Crystal record: Hf4S5TeSe2 (Cm)

This crystal was built from Sn4S5Se3 (Cm; itself made from SnS2 by substitution) by replacing 33.3% of the Se by Te in an ordered pattern, then replacing Sn by Hf.

The geometry is from PBEsol (GPAW, 550 eV cutoff) under symmetry constraints. Single-point runs followed with MS2 (VASP). Values from the machine-learned potential PET-MAD-S 1.6 follow a separate relaxation.

Computing times, on virtual CPUs of a shared server
Method | k-points | One run
PBEsol (GPAW) | 5×5×5 | 3.2 min on 6 CPUs
MS2 (VASP) | 5×5×5 | not given
PET-MAD-S 1.6 | n/a | under 1 s on 1 CPU
One run is the wall time to compute the 12-atom cell from scratch, at fixed geometry with those k-points, plus any analysis of its bands, orbitals and charges, which differs between methods.

Spin-orbit coupling is left out of the properties listed below, though the crystal holds Te. The formation energy's elemental references include the S8 molecule.

The crystal is monoclinic (Cm). Its primitive cell in extended XYZ format, in Å:
12
Lattice="-3.5622 3.7478 5.1749 -3.5622 -3.7478 5.1749 7.2944 0 0.0356" pbc="T T T"
S 0.082 -1.761 3.961
S 1.854 0 6.448
S 0.082 1.761 3.961
S 3.735 1.768 3.848
S 3.735 -1.768 3.848
Te -1.986 0 6.713
Se 5.613 0 1.233
Se 1.823 0 1.247
Hf 1.909 0 3.915
Hf 0.167 1.881 6.487
Hf -1.741 0 3.849
Hf 0.167 -1.881 6.487

Property | Method and value
Band gap (eV) | PBEsol gives 0.00, MS2 gives 0.11
Formation energy (eV/atom) | PBEsol gives −1.421, PET-MAD-S 1.6 gives −1.648
Volume per atom (Å³) | PBEsol gives 23.66, PET-MAD-S 1.6 gives 24.68
Bulk modulus (GPa) | PET-MAD-S 1.6 gives 45

It has no band gap in PBEsol.

At 0 K, PET-MAD-S 1.6 finds no imaginary vibration at the zone centre.